Relaxed structures: AlGa3O6

In AlGa3O6, one Al atom in 4 was replaced by In or Sn. All runs used one cell of 40 atoms, in which the atoms and the lattice relaxed.

In substituting for Al in AlGa3O6 (R3), 1 in 4, relaxed in PBEsol (VASP):
{"group": "R3", "cell": {"a": 9.995, "c": 13.462}, "sites": [["Al", "9b", 0.0005, 0.5008, 0.851], ["Ga", "3a", 0, 0, 0.1447], ["Ga", "3a", 0, 0, 0.3543], ["Ga", "3a", 0, 0, 0.6395], ["Ga", "9b", 0.0006, 0.5021, 0.3572], ["Ga", "9b", 0.0069, 0.5029, 0.145], ["Ga", "9b", 0.1687, 0.3403, 0.9762], ["In", "3a", 0, 0, 0.8598], ["O", "9b", 0.0004, 0.6496, 0.7551], ["O", "9b", 0.0042, 0.3464, 0.2469], ["O", "9b", 0.0066, 0.8288, 0.5817], ["O", "9b", 0.0092, 0.8518, 0.25], ["O", "9b", 0.0173, 0.1846, 0.0846], ["O", "9b", 0.1539, 0.684, 0.5884], ["O", "9b", 0.1589, 0.0038, 0.7462], ["O", "9b", 0.1713, 0.4836, 0.0849]]}

Sn substituting for Al in AlGa3O6 (R3), 1 in 4, relaxed in PBEsol (VASP):
{"group": "R3", "cell": {"a": 10.037, "c": 13.507}, "sites": [["Al", "9b", 0.002, 0.5014, 0.8509], ["Ga", "3a", 0, 0, 0.1443], ["Ga", "3a", 0, 0, 0.3534], ["Ga", "3a", 0, 0, 0.6346], ["Ga", "9b", 0.0003, 0.5018, 0.3578], ["Ga", "9b", 0.0101, 0.5049, 0.1446], ["Ga", "9b", 0.1678, 0.341, 0.9763], ["O", "9b", 0.0009, 0.6495, 0.7548], ["O", "9b", 0.0061, 0.3482, 0.2478], ["O", "9b", 0.0065, 0.8272, 0.5819], ["O", "9b", 0.009, 0.8516, 0.2501], ["O", "9b", 0.0171, 0.1851, 0.0852], ["O", "9b", 0.1568, 0.6825, 0.5877], ["O", "9b", 0.1575, 0.0042, 0.7481], ["O", "9b", 0.1723, 0.4839, 0.0853], ["Sn", "3a", 0, 0, 0.8566]]}
